Crystal record: Cd4ZnS3Te2 (R3m)

Cd4ZnS3Te2 was built from Cd4HgS3Te2 (R3m; itself made from CdS by substitution) by replacing Hg by Zn.

The geometry is from r2SCAN (our DFT code, 500 eV cutoff) under symmetry constraints. Single-point runs followed with the hybrid HSE06 (VASP). Values from PBEsol (our DFT code) follow a separate relaxation.

Computing times, on virtual CPUs of a shared AMD EPYC server
Method | k-points | One run
r2SCAN (our DFT code) | 7×7×7 | 4 min on 1 CPU
PBEsol (our DFT code) | 7×7×7 | 1.7 min on 1 CPU
TASK (VASP) | 7×7×7 | not given
HSE06 (VASP) | 4×4×4 | not given
HISS+SOC (our DFT code) | 4×4×4 | 4.2 min on 16 CPUs
One run is the wall time to compute the 10-atom cell from scratch, at fixed geometry with those k-points, plus any analysis of its bands, orbitals and charges, which differs between methods. Semilocal runs correct the energies, forces and stresses of HISS+SOC (our DFT code) for a coarse k-mesh, and a single run's time leaves them out.

Spin-orbit coupling is left out of the properties listed below, though the crystal holds Te. The formation energy's elemental references include the S8 molecule.

The crystal is trigonal (R3m). Its primitive cell in extended XYZ format, in Å:
10
Lattice="-2.1343 3.6967 0 -4.2686 0 0 2.1343 -1.2322 17.6372" pbc="T T T"
S 0 0 2.208
S 0 0 13.604
S -2.134 1.232 16.934
Cd -2.134 1.232 2.983
Cd -4.269 2.464 7.048
Cd 0 0 11.082
Cd -2.134 1.232 14.386
Te -2.134 1.232 5.803
Te -4.269 2.464 9.839
Zn -4.269 2.464 17.527

Zn has 4 S at 2.32 to 2.53 Å.

At 0 K, r2SCAN finds no imaginary vibration at the zone centre.

Band gap (eV): r2SCAN gives 0.22, HSE06 gives 0.66, PBEsol gives 0.00
Formation energy (eV/atom): r2SCAN gives −0.662, PBEsol gives −0.489
Volume per atom (Å³): r2SCAN gives 27.83, PBEsol gives 27.06
Highest TO phonon at Γ (cm⁻¹): r2SCAN gives 317, PBEsol gives 308

The r2SCAN gap is so narrow that the bands may be crossed or inverted. TASK in the program VASP disagrees on the band gap, giving 1.08 eV. The force field Stillinger-Weber disagrees on the highest TO phonon at Γ, giving 433 cm⁻¹. mBJ in the program VASP has no result, as it failed a test of convergence.